Relaxed structures: BaZrO3

The amount of Ta in BaZrO3 was varied, by putting it in place of one Zr atom in cells of 40 and 20 atoms. In each cell the atoms and the lattice relaxed.

Ta substituting for Zr in BaZrO3 (Pm-3m), 12.5% Ta, relaxed in r2SCAN (VASP):
{"group": "Pm-3m", "cell": {"a": 8.386}, "sites": [["Ba", "8g", 0.2511, 0.2511, 0.2511], ["O", "6e", 0, 0, 0.2414], ["O", "6f", 0.2498, 0.5, 0.5], ["O", "12h", 0, 0.249, 0.5], ["Ta", "1a", 0, 0, 0], ["Zr", "1b", 0.5, 0.5, 0.5], ["Zr", "3c", 0, 0.5, 0.5], ["Zr", "3d", 0, 0, 0.5]]}

Ta substituting for Zr in BaZrO3 (Pm-3m), 12.5% Ta, relaxed in PBE (VASP):
{"group": "Pm-3m", "cell": {"a": 8.43}, "sites": [["Ba", "8g", 0.2512, 0.2512, 0.2512], ["O", "6e", 0, 0, 0.2416], ["O", "6f", 0.2498, 0.5, 0.5], ["O", "12h", 0, 0.249, 0.5], ["Ta", "1a", 0, 0, 0], ["Zr", "1b", 0.5, 0.5, 0.5], ["Zr", "3c", 0, 0.5, 0.5], ["Zr", "3d", 0, 0, 0.5]]}

Ta substituting for Zr in BaZrO3 (Pm-3m), 25% Ta, relaxed in r2SCAN (VASP):
{"group": "Im-3m", "cell": {"a": 8.36}, "sites": [["Ba", "8c", 0.25, 0.25, 0.25], ["O", "12d", 0, 0.25, 0.5], ["O", "12e", 0, 0, 0.2423], ["Ta", "2a", 0, 0, 0], ["Zr", "6b", 0, 0, 0.5]]}

Ta substituting for Zr in BaZrO3 (Pm-3m), 25% Ta, relaxed in PBE (VASP):
{"group": "Im-3m", "cell": {"a": 8.405}, "sites": [["Ba", "8c", 0.25, 0.25, 0.25], ["O", "12d", 0, 0.25, 0.5], ["O", "12e", 0, 0, 0.2425], ["Ta", "2a", 0, 0, 0], ["Zr", "6b", 0, 0, 0.5]]}

Ta substituting for Zr in BaZrO3 (Pm-3m), 25% Ta, relaxed in PBEsol (ABINIT):
{"group": "Im-3m", "cell": {"a": 8.321}, "sites": [["Ba", "8c", 0.25, 0.25, 0.25], ["O", "12d", 0, 0.25, 0.5], ["O", "12e", 0, 0, 0.2427], ["Ta", "2a", 0, 0, 0], ["Zr", "6b", 0, 0, 0.5]]}
